Computed properties of Ti4NbVSi4 (P4/m)

This crystal was derived from Ti2NbSi2 (P4/mbm) by replacing 50% of the Nb by V in an ordered pattern.

Method
We optimised the atoms and lattice with plane-wave r2SCAN in VASP, keeping the symmetry. For comparison we relaxed it with PBEsol (VASP) and the machine-learned potential PET-MAD-S 1.6.

Computing times, on virtual CPUs of a shared Intel Xeon server
Method | k-points | One run
r2SCAN (VASP) | 5×5×9 | 3.3 min on 2 CPUs
PBEsol (VASP) | 5×5×9 | 2.8 min on 1 CPU
revTPSS (VASP) | 5×5×9 | 12 min on 1 CPU
mBEEF (VASP) | 5×5×9 | 3.6 min on 4 CPUs
PET-MAD-S 1.6 | n/a | under 1 s on 1 CPU
One run is the wall time to compute the 10-atom cell from scratch, at fixed geometry with those k-points, plus any analysis of its bands, orbitals and charges, which differs between methods.

Optical values are for the mean permittivity over polarisations, from direct transitions, broadened by 0.1 eV or more, and lack excitons, local fields and phonons. They have a k-mesh of their own (8×8×16), which can leave them a few per cent off. Free electrons have Gaussian fillings of 0.2 eV here, and an assumed damping of 0.1 eV. In tests on known metals, the reflectance of orange or red light was typically 5 points off, but up to 30 in coloured ones such as copper and gold. In tests on known crystals, the index and extinction at 193 nm were typically 0.1 off, and at times 0.6.

Structure
{"space_group": "P4/m (No. 83)", "abc_angstrom": [6.582, 6.582, 3.446], "angles": [90, 90, 90], "sites": [["Si", "4k", 0.1231, 0.3685, 0.5], ["Ti", "4j", 0.3257, 0.1715, 0], ["V", "1b", 0, 0, 0.5], ["Nb", "1d", 0.5, 0.5, 0.5]]}

Properties
Formation energy (eV/atom): r2SCAN gives −0.766, PBEsol gives −0.793, PET-MAD-S 1.6 gives −0.782
Volume per atom (Å³): r2SCAN gives 14.93, PBEsol gives 14.62, PET-MAD-S 1.6 gives 14.91
Reflectance at 589 nm (%): r2SCAN gives 51.2, PBEsol gives 51.9
Refractive index at 589 nm: r2SCAN gives 3.29, PBEsol gives 3.46
Extinction coefficient at 193 nm: r2SCAN gives 2.32, PBEsol gives 2.43
Bulk modulus (GPa): PET-MAD-S 1.6 gives 148

It has no band gap in r2SCAN, and the states at the Fermi level are mainly Ti d and V d.

Stability
At 0 K, PET-MAD-S 1.6 finds no imaginary vibration in a supercell of 20 atoms. Its r2SCAN energy of mixing from Ti2NbSi2 and Ti2VSi2 in the P4/mbm structure is +7 meV/atom.